Relaxed structures: Ti4CN

A uniaxial stress strained Ti4CN along [100]. Positive strain is tensile. The atoms and the rest of the lattice relaxed, so that the only stress is the imposed one.

Ti4CN (I-4m2), -2% uniaxial strain along [100], relaxed in PBEsol (GPAW):
{"group": "Imm2", "cell": {"a": 4.08, "b": 4.179, "c": 8.85}, "sites": [["C", "2a", 0, 0, 0], ["N", "2b", 0, 0.5, 0.7499], ["Ti", "2a", 0, 0, 0.235], ["Ti", "2a", 0, 0, 0.7658], ["Ti", "2b", 0, 0.5, 0.5174], ["Ti", "2b", 0, 0.5, 0.9819]]}

Ti4CN (I-4m2), -1% uniaxial strain along [100], relaxed in PBEsol (GPAW):
{"group": "Imm2", "cell": {"a": 4.121, "b": 4.171, "c": 8.83}, "sites": [["C", "2a", 0, 0, 0], ["N", "2b", 0, 0.5, 0.75], ["Ti", "2a", 0, 0, 0.235], ["Ti", "2a", 0, 0, 0.7654], ["Ti", "2b", 0, 0.5, 0.5174], ["Ti", "2b", 0, 0.5, 0.9823]]}

Ti4CN (I-4m2), +1% uniaxial strain along [100], relaxed in PBEsol (GPAW):
{"group": "Imm2", "cell": {"a": 4.155, "b": 4.205, "c": 8.789}, "sites": [["C", "2a", 0, 0, 0], ["N", "2b", 0, 0.5, 0.75], ["Ti", "2a", 0, 0, 0.2354], ["Ti", "2a", 0, 0, 0.765], ["Ti", "2b", 0, 0.5, 0.5171], ["Ti", "2b", 0, 0.5, 0.9826]]}

Ti4CN (I-4m2), +2% uniaxial strain along [100], relaxed in PBEsol (GPAW):
{"group": "Imm2", "cell": {"a": 4.148, "b": 4.246, "c": 8.767}, "sites": [["C", "2a", 0, 0, 0], ["N", "2b", 0, 0.5, 0.7499], ["Ti", "2a", 0, 0, 0.2358], ["Ti", "2a", 0, 0, 0.7649], ["Ti", "2b", 0, 0.5, 0.5168], ["Ti", "2b", 0, 0.5, 0.9826]]}

Ti4CN (I-4m2), +2% uniaxial strain along [100], other dimensions held, relaxed in PBEsol (GPAW):
{"group": "Imm2", "cell": {"a": 4.163, "b": 4.246, "c": 8.81}, "sites": [["C", "2a", 0, 0, 0], ["N", "2b", 0, 0.5, 0.7499], ["Ti", "2a", 0, 0, 0.2352], ["Ti", "2a", 0, 0, 0.7654], ["Ti", "2b", 0, 0.5, 0.5174], ["Ti", "2b", 0, 0.5, 0.9821]]}
